Relaxed structures: LiBiSeTe

Films of LiBiSeTe with (100) faces were cut to different thicknesses. Each has the bulk's composition, and bare surfaces. Indices refer to the conventional cell of the ordered crystal (Pmn21). The in-plane lattice was held at the bulk's, and all atoms relaxed.

The (100) surface of LiBiSeTe (Pmn21), 4.5 Å film, relaxed in PBEsol (VASP):
8
Lattice="11.5113 0 0 0 4.1736 0 0 0 15.231" pbc="T T F"
Te 11.498 0.522 5.723
Li 5.143 0.522 6.78
Bi 9.718 2.609 7.163
Se 3.918 2.608 7.557
Se 7.593 0.522 7.674
Bi 1.793 0.522 8.068
Li 6.369 2.608 8.451
Te 0.014 2.608 9.508

The (100) surface of LiBiSeTe (Pmn21), 8.9 Å film, relaxed in PBEsol (VASP):
16
Lattice="11.5113 0 0 0 4.1736 0 0 0 19.6931" pbc="T T F"
Te 10.187 0.522 6.299
Li 5.406 0.521 6.541
Se 3.96 2.608 6.527
Bi 1.829 0.522 6.957
Bi 9.279 2.609 8.264
Se 7.015 0.522 8.481
Li 5.348 2.608 8.756
Te 0.982 2.608 8.947
Te 10.529 0.522 10.746
Li 6.163 0.521 10.937
Se 4.497 2.609 11.212
Bi 2.233 0.522 11.429
Bi 9.683 2.609 12.736
Se 7.551 0.521 13.166
Li 6.105 2.608 13.153
Te 1.324 2.609 13.394
